Relaxed structures: TiO

Superlattices of TiO and TiN were built with (0001) interfaces. Each has n planes of O and then n of N, and n was varied. Each stands free: its atoms and lattice relaxed, so the two kinds of layer share one in-plane lattice. The two pure crystals are given unstrained, in the same structure.

TiO (P-62m), relaxed in vdW-DF3-opt2 (Quantum ESPRESSO):
{"group": "P-62m", "cell": {"a": 4.989, "c": 2.857}, "sites": [["O", "3f", 0, 0.3943, 0], ["Ti", "1a", 0, 0, 0], ["Ti", "2d", "1/3", "2/3", 0.5]]}

Ti2ON (P-62m), 1 + 1 superlattice, relaxed in PBEsol (GPAW):
{"group": "P-62m", "cell": {"a": 5.017, "c": 5.628}, "sites": [["N", "3f", 0, 0.3947, 0], ["O", "3g", 0, 0.3912, 0.5], ["Ti", "1a", 0, 0, 0], ["Ti", "1b", 0, 0, 0.5], ["Ti", "4h", "1/3", "2/3", 0.2388]]}

Ti2ON (P-62m), 1 + 1 superlattice, relaxed in vdW-DF3-opt2 (Quantum ESPRESSO):
{"group": "P-62m", "cell": {"a": 5.039, "c": 5.649}, "sites": [["N", "3f", 0, 0.3938, 0], ["O", "3g", 0, 0.3907, 0.5], ["Ti", "1a", 0, 0, 0], ["Ti", "1b", 0, 0, 0.5], ["Ti", "4h", "1/3", "2/3", 0.2384]]}

Ti2ON (P-62m), 2 + 2 superlattice, relaxed in r2SCAN (VASP):
{"group": "P-62m", "cell": {"a": 5.048, "c": 11.344}, "sites": [["N", "6i", 0, 0.3935, 0.1255], ["O", "6i", 0, 0.3913, 0.3752], ["Ti", "2c", "1/3", "2/3", 0], ["Ti", "2d", "1/3", "2/3", 0.5], ["Ti", "2e", 0, 0, 0.1307], ["Ti", "2e", 0, 0, 0.3771], ["Ti", "4h", "1/3", "2/3", 0.2427]]}

Ti2ON (P-62m), 2 + 2 superlattice, relaxed in PBEsol (GPAW):
{"group": "P-62m", "cell": {"a": 5.017, "c": 11.256}, "sites": [["N", "6i", 0, 0.3946, 0.1257], ["O", "6i", 0, 0.3919, 0.3756], ["Ti", "2c", "1/3", "2/3", 0], ["Ti", "2d", "1/3", "2/3", 0.5], ["Ti", "2e", 0, 0, 0.1304], ["Ti", "2e", 0, 0, 0.377], ["Ti", "4h", "1/3", "2/3", 0.2434]]}

Ti2ON (P-62m), 2 + 2 superlattice, relaxed in vdW-DF3-opt2 (Quantum ESPRESSO):
{"group": "P-62m", "cell": {"a": 5.039, "c": 11.298}, "sites": [["N", "6i", 0, 0.3938, 0.1256], ["O", "6i", 0, 0.3913, 0.3755], ["Ti", "2c", "1/3", "2/3", 0], ["Ti", "2d", "1/3", "2/3", 0.5], ["Ti", "2e", 0, 0, 0.1304], ["Ti", "2e", 0, 0, 0.377], ["Ti", "4h", "1/3", "2/3", 0.2432]]}

TiN (P-62m), relaxed in r2SCAN (VASP):
{"group": "P-62m", "cell": {"a": 5.1, "c": 2.801}, "sites": [["N", "3f", 0, 0.3923, 0], ["Ti", "1a", 0, 0, 0], ["Ti", "2d", "1/3", "2/3", 0.5]]}

TiN (P-62m), relaxed in PBEsol (GPAW):
{"group": "P-62m", "cell": {"a": 5.067, "c": 2.778}, "sites": [["N", "3f", 0, 0.3928, 0], ["Ti", "1a", 0, 0, 0], ["Ti", "2d", "1/3", "2/3", 0.5]]}

TiN (P-62m), relaxed in vdW-DF3-opt2 (Quantum ESPRESSO):
{"group": "P-62m", "cell": {"a": 5.09, "c": 2.788}, "sites": [["N", "3f", 0, 0.392, 0], ["Ti", "1a", 0, 0, 0], ["Ti", "2d", "1/3", "2/3", 0.5]]}
